Relaxed structures: LiPbN

Hydrostatic pressure was applied to LiPbN. The atoms and the lattice relaxed at each pressure.

LiPbN (P42/mmc), at 1.5 GPa, relaxed in PBE:
{"group": "P4_2/mmc", "cell": {"a": 3.823, "c": 6.935}, "sites": [["Li", "2b", 0.5, 0.5, 0], ["N", "2c", 0, 0.5, 0], ["Pb", "2e", 0, 0, 0.25]]}

LiPbN (P42/mmc), at 3 GPa, relaxed in PBE:
{"group": "P4_2/mmc", "cell": {"a": 3.789, "c": 6.902}, "sites": [["Li", "2b", 0.5, 0.5, 0], ["N", "2c", 0, 0.5, 0], ["Pb", "2e", 0, 0, 0.25]]}

LiPbN (P42/mmc), at 4.5 GPa, relaxed in PBE:
{"group": "P4_2/mmc", "cell": {"a": 3.759, "c": 6.872}, "sites": [["Li", "2b", 0.5, 0.5, 0], ["N", "2c", 0, 0.5, 0], ["Pb", "2e", 0, 0, 0.25]]}

LiPbN (P42/mmc), at 6 GPa, relaxed in PBE:
{"group": "P4_2/mmc", "cell": {"a": 3.73, "c": 6.843}, "sites": [["Li", "2b", 0.5, 0.5, 0], ["N", "2c", 0, 0.5, 0], ["Pb", "2e", 0, 0, 0.25]]}
